Relaxed structures from a DFT study of S on P's site in BP (F-43m)

They can include metastable forms and reference structures, such as a clean host or a free molecule. Learned potentials proposed many of the starting structures, and made any amorphous part.

A periodic cell (B27P26S, charge +1), relaxed in r2SCAN:
54
Lattice="-6.8043 0 6.8043 0 6.8043 6.8043 -6.8043 6.8043 0" pbc="T T T"
B -2.272 2.27 0.002
B -4.532 4.53 0.002
B -2.269 0.004 2.269
B -4.533 2.269 2.271
B -0.014 2.287 2.285
B -6.8 4.532 2.269
B -2.265 4.538 2.284
B -4.518 6.79 2.283
P -3.402 3.4 3.397
P -5.679 5.666 3.402
P -7.941 7.93 3.402
B -4.533 0.002 4.531
B -6.802 2.27 4.532
B -2.267 2.279 4.543
B -9.07 4.538 4.536
B -4.524 4.536 4.543
B -0.007 4.54 4.543
B -6.8 6.808 4.544
B -2.263 6.797 4.543
B -4.535 9.071 4.544
P -5.682 3.407 5.661
P -7.937 5.671 5.661
P -3.4 5.673 5.67
P -10.2 7.927 5.662
P -5.668 7.94 5.669
P -7.934 10.207 5.67
B -4.525 2.278 6.795
B -6.802 4.545 6.807
B -2.264 4.538 6.803
B -9.063 6.805 6.807
B -4.534 6.807 6.808
B -0.003 6.798 6.797
B -6.801 9.073 6.809
P -7.942 3.41 7.919
P -10.197 5.665 7.919
P -5.669 5.675 7.933
S -12.472 7.938 7.942
P -7.933 7.939 7.933
P -3.402 7.941 7.933
P -10.202 10.211 7.944
P -5.666 10.204 7.932
P -7.937 12.475 7.945
B -4.536 4.543 9.073
B -6.801 6.806 9.075
B -9.066 9.072 9.073
P -7.933 5.675 10.202
P -5.668 7.94 10.197
P -10.199 7.95 10.206
P -12.461 10.213 10.207
P -7.938 10.209 10.199
P -10.202 12.475 10.198
P -7.938 7.953 12.466
P -10.202 10.209 12.464
P -12.456 12.472 12.465

A periodic cell (B27P26S, charge -1), relaxed in r2SCAN:
54
Lattice="-6.8043 0 6.8043 0 6.8043 6.8043 -6.8043 6.8043 0" pbc="T T T"
B -0.014 2.269 2.277
B -2.272 4.53 2.272
B -4.529 6.793 2.277
P -3.411 3.392 3.386
P -5.687 5.667 3.378
P -7.939 7.92 3.378
B -2.271 2.266 4.532
B -4.536 4.532 4.531
B -0.008 4.529 4.531
B -11.344 6.8 4.546
B -6.81 6.798 4.535
B -2.274 6.795 4.532
B -4.54 9.067 4.536
P -7.94 5.668 5.648
P -5.677 3.401 5.657
P -3.404 5.66 5.657
P -10.208 7.931 5.657
P -5.674 7.933 5.655
P -7.945 10.205 5.657
B -6.808 4.535 6.801
B -0.056 6.748 6.805
B -9.073 6.801 6.801
B -4.538 6.797 6.802
B -11.297 9.114 6.809
B -6.812 9.068 6.802
B -2.276 9.064 6.801
B -9.077 11.334 6.811
B -4.541 11.331 6.802
P -7.943 3.397 7.905
P -10.211 5.664 7.905
P -5.669 5.665 7.924
S -12.478 7.933 7.91
P -7.942 7.939 7.925
P -3.408 7.926 7.925
P -10.204 10.209 7.931
P -5.68 10.2 7.924
P -7.951 12.46 7.931
B -6.81 6.798 9.07
B -9.074 9.074 9.074
B -4.541 9.066 9.07
B -11.337 11.339 9.075
B -6.817 11.33 9.074
B -9.08 13.595 9.074
P -7.939 5.668 10.19
P -10.214 7.945 10.183
P -5.675 7.932 10.197
P -12.466 10.199 10.183
P -7.942 10.2 10.193
P -10.213 12.468 10.194
B -9.077 11.334 11.337
B -6.811 9.064 11.351
P -7.948 7.933 12.461
P -10.215 10.197 12.453
P -12.477 12.463 12.461

A periodic cell (B27P26S, atomic moments summing to 0.3 μB), relaxed in r2SCAN:
54
Lattice="-6.8043 0 6.8043 0 6.8043 6.8043 -6.8043 6.8043 0" pbc="T T T"
B -4.535 2.267 2.267
B -0.009 2.278 2.279
B -2.266 4.536 2.278
B -4.523 6.793 2.279
P -3.404 3.398 3.391
P -5.681 5.668 3.389
P -7.937 7.926 3.389
B -6.804 2.267 4.538
B -2.266 2.275 4.537
B -4.527 4.535 4.537
B -0.005 4.536 4.537
B -11.337 6.804 4.538
B -6.802 6.805 4.538
B -2.267 6.797 4.537
B -4.535 9.071 4.538
P -5.676 3.405 5.659
P -7.935 5.671 5.653
P -3.399 5.667 5.663
P -10.201 7.931 5.659
P -5.668 7.938 5.66
P -7.938 10.209 5.663
B -6.802 4.541 6.803
B -9.066 6.805 6.803
B -4.533 6.803 6.804
B -0.029 6.772 6.802
B -11.31 9.101 6.805
B -6.804 9.072 6.804
B -2.271 9.071 6.803
B -9.071 11.34 6.808
B -4.535 11.335 6.803
P -7.939 3.405 7.912
P -10.202 5.666 7.912
P -5.665 5.671 7.928
S -12.471 7.939 7.926
P -7.935 7.941 7.928
P -3.402 7.935 7.928
P -10.199 10.211 7.935
P -5.671 10.204 7.928
P -7.942 12.468 7.935
B -6.802 6.804 9.072
B -9.068 9.075 9.073
B -11.335 11.344 9.073
B -6.806 11.336 9.072
B -9.073 13.605 9.072
P -7.933 5.673 10.196
P -10.204 7.949 10.193
P -5.668 7.937 10.197
P -12.46 10.207 10.194
P -7.937 10.207 10.194
P -10.204 12.473 10.195
B -9.07 11.34 11.337
P -7.94 7.944 12.463
P -10.205 10.204 12.458
P -12.465 12.47 12.463

A periodic cell (B64P63S, atomic moments summing to 0.3 μB), relaxed in r2SCAN:
128
Lattice="-9.0723 0 9.0723 0 9.0723 9.0723 -9.0723 9.0723 0" pbc="T T T"
B -4.537 4.535 0
B -0.03 2.276 2.299
B -2.267 4.532 2.273
B -4.539 6.805 2.272
B -6.79 9.057 2.282
P -3.402 3.401 3.402
P -5.671 5.672 3.401
P -7.951 7.942 3.402
P -10.212 10.2 3.408
B -9.072 4.535 4.536
B -4.536 4.533 4.535
B -0.005 4.532 4.534
B -11.341 6.803 4.536
B -6.801 6.806 4.533
B -2.268 6.801 4.535
B -9.076 9.069 4.539
B -4.537 9.066 4.535
B -11.341 11.336 4.537
B -6.805 11.338 4.538
P -5.669 3.402 5.669
P -7.94 5.673 5.669
P -3.402 5.67 5.67
P -10.209 7.941 5.67
P -5.672 7.941 5.669
P -12.475 10.209 5.668
P -7.941 10.208 5.67
P -10.207 12.473 5.668
B -11.34 4.535 6.804
B -6.799 4.533 6.805
B -13.609 6.804 6.804
B -9.073 6.803 6.804
B -4.537 6.801 6.803
B -0.004 6.804 6.806
B -15.873 9.071 6.803
B -11.34 9.071 6.803
B -6.806 9.071 6.804
B -2.268 9.065 6.805
B -13.607 11.337 6.802
B -9.074 11.338 6.805
B -4.537 11.339 6.804
B -11.339 13.605 6.803
B -6.805 13.608 6.804
P -7.943 3.405 7.933
P -10.207 5.672 7.937
P -5.671 5.672 7.938
P -12.473 7.941 7.935
P -7.939 7.939 7.938
P -3.403 7.939 7.939
P -14.735 10.203 7.932
P -10.207 10.208 7.937
P -5.671 10.208 7.938
P -12.475 12.474 7.936
P -7.938 12.477 7.937
P -10.207 14.744 7.938
B -6.768 2.282 9.041
B -9.073 4.532 9.072
B -4.537 4.533 9.068
B -11.34 6.803 9.071
B -6.803 6.802 9.072
B -2.266 6.804 9.068
B -13.606 9.07 9.069
B -9.073 9.071 9.072
B -4.537 9.07 9.073
B -0.019 9.051 9.057
B -11.339 11.339 9.071
B -6.804 11.339 9.072
B -2.271 11.338 9.073
B -9.073 13.607 9.072
B -6.804 15.873 9.071
P -10.211 3.405 10.2
P -12.475 5.673 10.204
P -7.938 5.67 10.206
P -14.741 7.942 10.193
P -10.207 7.94 10.205
P -5.67 7.939 10.206
S -17.014 10.21 10.205
P -12.475 10.209 10.203
P -7.938 10.207 10.206
P -3.403 10.207 10.208
P -14.736 12.479 10.21
P -10.207 12.477 10.206
P -5.67 12.476 10.205
P -12.475 14.746 10.207
P -7.939 14.745 10.205
P -10.208 17.012 10.216
B -9.072 6.803 11.341
B -11.34 9.072 11.339
B -6.803 9.07 11.341
B -13.605 11.339 11.34
B -9.072 11.339 11.34
B -4.537 11.337 11.341
B -15.875 13.605 11.341
B -11.34 13.609 11.34
B -6.805 13.607 11.34
B -13.609 15.875 11.342
B -9.073 15.872 11.341
B -11.343 18.141 11.343
P -10.205 5.672 12.473
P -12.474 7.94 12.472
P -7.937 7.939 12.474
P -14.74 10.221 12.475
P -10.206 10.208 12.474
P -5.67 10.207 12.475
P -17.006 12.477 12.478
P -12.474 12.478 12.475
P -7.939 12.476 12.474
P -14.741 14.745 12.475
P -10.207 14.745 12.475
P -12.477 17.013 12.477
B -9.071 9.07 13.608
B -11.339 11.34 13.608
B -6.803 11.338 13.608
B -13.608 13.608 13.608
B -15.875 15.875 13.608
B -13.609 18.142 13.609
P -10.206 7.94 14.741
P -12.475 10.211 14.741
P -7.936 10.208 14.741
P -14.742 12.478 14.742
P -10.207 12.477 14.742
P -17.009 14.745 14.741
P -12.475 14.747 14.742
P -14.741 17.014 14.741
B -9.071 11.338 15.875
P -10.21 10.219 17.007
P -12.475 12.478 17.009
P -14.742 14.745 17.009
P -17.001 17.013 17.009

A periodic cell (B64P63S, charge +1), relaxed in r2SCAN:
128
Lattice="-9.0723 0 9.0723 0 9.0723 9.0723 -9.0723 9.0723 0" pbc="T T T"
B -4.537 4.535 0.002
B -4.537 2.269 2.269
B -0.017 2.285 2.285
B -6.803 4.535 2.269
B -2.268 4.537 2.274
B -4.536 6.804 2.274
B -6.788 9.056 2.284
P -3.404 3.402 3.402
P -5.67 5.668 3.402
P -7.95 7.933 3.406
P -10.211 10.194 3.406
B -4.537 0.002 4.535
B -6.803 2.269 4.535
B -2.268 2.274 4.537
B -9.071 4.535 4.536
B -4.535 4.537 4.537
B -0.006 4.537 4.537
B -11.341 6.805 4.536
B -6.799 6.805 4.537
B -2.269 6.804 4.537
B -9.072 9.073 4.543
B -4.536 9.067 4.537
B -6.805 11.34 4.542
P -5.67 3.402 5.668
P -7.941 5.67 5.67
P -3.402 5.67 5.671
P -10.208 7.936 5.672
P -5.67 7.938 5.672
P -12.474 10.203 5.67
P -7.938 10.206 5.676
P -10.206 12.474 5.672
B -4.535 2.274 6.804
B -11.341 4.537 6.804
B -6.798 4.537 6.804
B -2.269 4.537 6.804
B -13.608 6.805 6.804
B -9.071 6.806 6.806
B -4.536 6.804 6.804
B -0.006 6.804 6.804
B -11.339 9.074 6.805
B -6.803 9.072 6.806
B -2.269 9.067 6.804
B -9.073 11.342 6.806
B -4.537 11.34 6.805
B -6.806 13.608 6.805
P -7.949 3.406 7.933
P -10.208 5.671 7.937
P -5.67 5.671 7.938
P -12.472 7.936 7.936
P -7.938 7.939 7.939
P -3.404 7.938 7.938
P -14.737 10.194 7.933
P -10.206 10.206 7.939
P -5.671 10.206 7.939
P -12.473 12.474 7.938
P -7.938 12.473 7.939
P -10.206 14.74 7.938
B -6.788 2.284 9.056
B -9.071 4.542 9.073
B -4.536 4.537 9.067
B -11.339 6.806 9.074
B -6.803 6.806 9.072
B -2.268 6.804 9.067
B -13.602 9.073 9.073
B -9.072 9.074 9.073
B -4.537 9.072 9.071
B -0.016 9.056 9.056
B -11.339 11.342 9.072
B -6.805 11.341 9.073
B -2.274 11.34 9.073
B -9.073 13.607 9.072
B -6.805 15.871 9.073
P -10.211 3.406 10.195
P -12.474 5.67 10.203
P -7.938 5.675 10.206
P -14.738 7.933 10.194
P -10.205 7.939 10.206
P -5.671 7.939 10.206
S -17.011 10.207 10.206
P -12.469 10.206 10.206
P -7.938 10.207 10.207
P -3.407 10.206 10.206
P -14.738 12.478 10.217
P -10.206 12.473 10.207
P -5.671 12.473 10.206
P -12.474 14.742 10.209
P -7.938 14.736 10.206
P -10.211 17.006 10.218
B -6.805 4.542 11.34
B -9.073 6.806 11.341
B -4.537 6.806 11.339
B -11.339 9.072 11.342
B -6.805 9.073 11.34
B -2.274 9.073 11.34
B -13.603 11.34 11.34
B -9.072 11.341 11.34
B -11.34 13.608 11.339
B -9.072 15.871 11.34
P -10.206 5.671 12.474
P -12.473 7.938 12.474
P -7.938 7.939 12.473
P -14.738 10.217 12.479
P -10.205 10.206 12.473
P -5.671 10.206 12.473
P -16.999 12.478 12.479
P -12.472 12.476 12.476
P -7.938 12.473 12.474
P -14.741 14.744 12.476
P -10.208 14.74 12.476
P -12.477 17.008 12.476
B -6.806 6.806 13.607
B -9.073 9.072 13.607
B -11.339 11.34 13.608
B -13.608 13.609 13.609
P -10.206 7.938 14.741
P -12.475 10.209 14.742
P -7.938 10.206 14.737
P -14.741 12.476 14.744
P -10.208 12.476 14.741
P -17.008 14.742 14.742
P -12.474 14.742 14.742
P -14.741 17.008 14.74
B -6.805 9.073 15.871
B -9.072 11.34 15.871
P -10.211 10.217 17.006
P -12.476 12.476 17.009
P -14.74 14.74 17.009
P -16.999 17.005 17.006

A periodic cell (B27P26S, charge +1), relaxed in HSE06:
54
Lattice="-6.8043 0 6.8043 0 6.8043 6.8043 -6.8043 6.8043 0" pbc="T T T"
B -2.272 2.27 0.002
B -4.532 4.53 0.002
B -2.269 0.004 2.269
B -4.533 2.269 2.271
B -0.014 2.287 2.285
B -6.8 4.532 2.269
B -2.265 4.538 2.284
B -4.518 6.79 2.283
P -3.402 3.4 3.397
P -5.679 5.666 3.402
P -7.941 7.93 3.402
B -4.533 0.002 4.531
B -6.802 2.27 4.532
B -2.267 2.279 4.543
B -9.07 4.538 4.536
B -4.524 4.536 4.543
B -0.007 4.54 4.543
B -6.8 6.808 4.544
B -2.263 6.797 4.543
B -4.535 9.071 4.544
P -5.682 3.407 5.661
P -7.937 5.671 5.661
P -3.4 5.673 5.67
P -10.2 7.927 5.662
P -5.668 7.94 5.669
P -7.934 10.207 5.67
B -4.525 2.278 6.795
B -6.802 4.545 6.807
B -2.264 4.538 6.803
B -9.063 6.805 6.807
B -4.534 6.807 6.808
B -0.003 6.798 6.797
B -6.801 9.073 6.809
P -7.942 3.41 7.919
P -10.197 5.665 7.919
P -5.669 5.675 7.933
S -12.472 7.938 7.942
P -7.933 7.939 7.933
P -3.402 7.941 7.933
P -10.202 10.211 7.944
P -5.666 10.204 7.932
P -7.937 12.475 7.945
B -4.536 4.543 9.073
B -6.801 6.806 9.075
B -9.066 9.072 9.073
P -7.933 5.675 10.202
P -5.668 7.94 10.197
P -10.199 7.95 10.206
P -12.461 10.213 10.207
P -7.938 10.209 10.199
P -10.202 12.475 10.198
P -7.938 7.953 12.466
P -10.202 10.209 12.464
P -12.456 12.472 12.465

A periodic cell (B27P26S, net moment 1 μB), relaxed in HSE06:
54
Lattice="-6.8043 0 6.8043 0 6.8043 6.8043 -6.8043 6.8043 0" pbc="T T T"
B -4.535 2.267 2.267
B -0.009 2.278 2.279
B -2.266 4.536 2.278
B -4.523 6.793 2.279
P -3.404 3.398 3.391
P -5.681 5.668 3.389
P -7.937 7.926 3.389
B -6.804 2.267 4.538
B -2.266 2.275 4.537
B -4.527 4.535 4.537
B -0.005 4.536 4.537
B -11.337 6.804 4.538
B -6.802 6.805 4.538
B -2.267 6.797 4.537
B -4.535 9.071 4.538
P -5.676 3.405 5.659
P -7.935 5.671 5.653
P -3.399 5.667 5.663
P -10.201 7.931 5.659
P -5.668 7.938 5.66
P -7.938 10.209 5.663
B -6.802 4.541 6.803
B -9.066 6.805 6.803
B -4.533 6.803 6.804
B -0.029 6.772 6.802
B -11.31 9.101 6.805
B -6.804 9.072 6.804
B -2.271 9.071 6.803
B -9.071 11.34 6.808
B -4.535 11.335 6.803
P -7.939 3.405 7.912
P -10.202 5.666 7.912
P -5.665 5.671 7.928
S -12.471 7.939 7.926
P -7.935 7.941 7.928
P -3.402 7.935 7.928
P -10.199 10.211 7.935
P -5.671 10.204 7.928
P -7.942 12.468 7.935
B -6.802 6.804 9.072
B -9.068 9.075 9.073
B -11.335 11.344 9.073
B -6.806 11.336 9.072
B -9.073 13.605 9.072
P -7.933 5.673 10.196
P -10.204 7.949 10.193
P -5.668 7.937 10.197
P -12.46 10.207 10.194
P -7.937 10.207 10.194
P -10.204 12.473 10.195
B -9.07 11.34 11.337
P -7.94 7.944 12.463
P -10.205 10.204 12.458
P -12.465 12.47 12.463

A periodic cell (B27P26S, charge -1), relaxed in HSE06:
54
Lattice="-6.8043 0 6.8043 0 6.8043 6.8043 -6.8043 6.8043 0" pbc="T T T"
B -0.014 2.269 2.277
B -2.272 4.53 2.272
B -4.529 6.793 2.277
P -3.411 3.392 3.386
P -5.687 5.667 3.378
P -7.939 7.92 3.378
B -2.271 2.266 4.532
B -4.536 4.532 4.531
B -0.008 4.529 4.531
B -11.344 6.8 4.546
B -6.81 6.798 4.535
B -2.274 6.795 4.532
B -4.54 9.067 4.536
P -7.94 5.668 5.648
P -5.677 3.401 5.657
P -3.404 5.66 5.657
P -10.208 7.931 5.657
P -5.674 7.933 5.655
P -7.945 10.205 5.657
B -6.808 4.535 6.801
B -0.056 6.748 6.805
B -9.073 6.801 6.801
B -4.538 6.797 6.802
B -11.297 9.114 6.809
B -6.812 9.068 6.802
B -2.276 9.064 6.801
B -9.077 11.334 6.811
B -4.541 11.331 6.802
P -7.943 3.397 7.905
P -10.211 5.664 7.905
P -5.669 5.665 7.924
S -12.478 7.933 7.91
P -7.942 7.939 7.925
P -3.408 7.926 7.925
P -10.204 10.209 7.931
P -5.68 10.2 7.924
P -7.951 12.46 7.931
B -6.81 6.798 9.07
B -9.074 9.074 9.074
B -4.541 9.066 9.07
B -11.337 11.339 9.075
B -6.817 11.33 9.074
B -9.08 13.595 9.074
P -7.939 5.668 10.19
P -10.214 7.945 10.183
P -5.675 7.932 10.197
P -12.466 10.199 10.183
P -7.942 10.2 10.193
P -10.213 12.468 10.194
B -9.077 11.334 11.337
B -6.811 9.064 11.351
P -7.948 7.933 12.461
P -10.215 10.197 12.453
P -12.477 12.463 12.461

A periodic cell (B27P26S, charge +1), relaxed in DD-RSH-CAM:
54
Lattice="-6.8043 0 6.8043 0 6.8043 6.8043 -6.8043 6.8043 0" pbc="T T T"
B -2.272 2.27 0.002
B -4.532 4.53 0.002
B -2.269 0.004 2.269
B -4.533 2.269 2.271
B -0.014 2.287 2.285
B -6.8 4.532 2.269
B -2.265 4.538 2.284
B -4.518 6.79 2.283
P -3.402 3.4 3.397
P -5.679 5.666 3.402
P -7.941 7.93 3.402
B -4.533 0.002 4.531
B -6.802 2.27 4.532
B -2.267 2.279 4.543
B -9.07 4.538 4.536
B -4.524 4.536 4.543
B -0.007 4.54 4.543
B -6.8 6.808 4.544
B -2.263 6.797 4.543
B -4.535 9.071 4.544
P -5.682 3.407 5.661
P -7.937 5.671 5.661
P -3.4 5.673 5.67
P -10.2 7.927 5.662
P -5.668 7.94 5.669
P -7.934 10.207 5.67
B -4.525 2.278 6.795
B -6.802 4.545 6.807
B -2.264 4.538 6.803
B -9.063 6.805 6.807
B -4.534 6.807 6.808
B -0.003 6.798 6.797
B -6.801 9.073 6.809
P -7.942 3.41 7.919
P -10.197 5.665 7.919
P -5.669 5.675 7.933
S -12.472 7.938 7.942
P -7.933 7.939 7.933
P -3.402 7.941 7.933
P -10.202 10.211 7.944
P -5.666 10.204 7.932
P -7.937 12.475 7.945
B -4.536 4.543 9.073
B -6.801 6.806 9.075
B -9.066 9.072 9.073
P -7.933 5.675 10.202
P -5.668 7.94 10.197
P -10.199 7.95 10.206
P -12.461 10.213 10.207
P -7.938 10.209 10.199
P -10.202 12.475 10.198
P -7.938 7.953 12.466
P -10.202 10.209 12.464
P -12.456 12.472 12.465

A periodic cell (B27P26S, net moment 1 μB), relaxed in DD-RSH-CAM:
54
Lattice="-6.8043 0 6.8043 0 6.8043 6.8043 -6.8043 6.8043 0" pbc="T T T"
B -4.535 2.267 2.267
B -0.009 2.278 2.279
B -2.266 4.536 2.278
B -4.523 6.793 2.279
P -3.404 3.398 3.391
P -5.681 5.668 3.389
P -7.937 7.926 3.389
B -6.804 2.267 4.538
B -2.266 2.275 4.537
B -4.527 4.535 4.537
B -0.005 4.536 4.537
B -11.337 6.804 4.538
B -6.802 6.805 4.538
B -2.267 6.797 4.537
B -4.535 9.071 4.538
P -5.676 3.405 5.659
P -7.935 5.671 5.653
P -3.399 5.667 5.663
P -10.201 7.931 5.659
P -5.668 7.938 5.66
P -7.938 10.209 5.663
B -6.802 4.541 6.803
B -9.066 6.805 6.803
B -4.533 6.803 6.804
B -0.029 6.772 6.802
B -11.31 9.101 6.805
B -6.804 9.072 6.804
B -2.271 9.071 6.803
B -9.071 11.34 6.808
B -4.535 11.335 6.803
P -7.939 3.405 7.912
P -10.202 5.666 7.912
P -5.665 5.671 7.928
S -12.471 7.939 7.926
P -7.935 7.941 7.928
P -3.402 7.935 7.928
P -10.199 10.211 7.935
P -5.671 10.204 7.928
P -7.942 12.468 7.935
B -6.802 6.804 9.072
B -9.068 9.075 9.073
B -11.335 11.344 9.073
B -6.806 11.336 9.072
B -9.073 13.605 9.072
P -7.933 5.673 10.196
P -10.204 7.949 10.193
P -5.668 7.937 10.197
P -12.46 10.207 10.194
P -7.937 10.207 10.194
P -10.204 12.473 10.195
B -9.07 11.34 11.337
P -7.94 7.944 12.463
P -10.205 10.204 12.458
P -12.465 12.47 12.463

A periodic cell (B27P26S, charge -1), relaxed in DD-RSH-CAM:
54
Lattice="-6.8043 0 6.8043 0 6.8043 6.8043 -6.8043 6.8043 0" pbc="T T T"
B -0.014 2.269 2.277
B -2.272 4.53 2.272
B -4.529 6.793 2.277
P -3.411 3.392 3.386
P -5.687 5.667 3.378
P -7.939 7.92 3.378
B -2.271 2.266 4.532
B -4.536 4.532 4.531
B -0.008 4.529 4.531
B -11.344 6.8 4.546
B -6.81 6.798 4.535
B -2.274 6.795 4.532
B -4.54 9.067 4.536
P -7.94 5.668 5.648
P -5.677 3.401 5.657
P -3.404 5.66 5.657
P -10.208 7.931 5.657
P -5.674 7.933 5.655
P -7.945 10.205 5.657
B -6.808 4.535 6.801
B -0.056 6.748 6.805
B -9.073 6.801 6.801
B -4.538 6.797 6.802
B -11.297 9.114 6.809
B -6.812 9.068 6.802
B -2.276 9.064 6.801
B -9.077 11.334 6.811
B -4.541 11.331 6.802
P -7.943 3.397 7.905
P -10.211 5.664 7.905
P -5.669 5.665 7.924
S -12.478 7.933 7.91
P -7.942 7.939 7.925
P -3.408 7.926 7.925
P -10.204 10.209 7.931
P -5.68 10.2 7.924
P -7.951 12.46 7.931
B -6.81 6.798 9.07
B -9.074 9.074 9.074
B -4.541 9.066 9.07
B -11.337 11.339 9.075
B -6.817 11.33 9.074
B -9.08 13.595 9.074
P -7.939 5.668 10.19
P -10.214 7.945 10.183
P -5.675 7.932 10.197
P -12.466 10.199 10.183
P -7.942 10.2 10.193
P -10.213 12.468 10.194
B -9.077 11.334 11.337
B -6.811 9.064 11.351
P -7.948 7.933 12.461
P -10.215 10.197 12.453
P -12.477 12.463 12.461
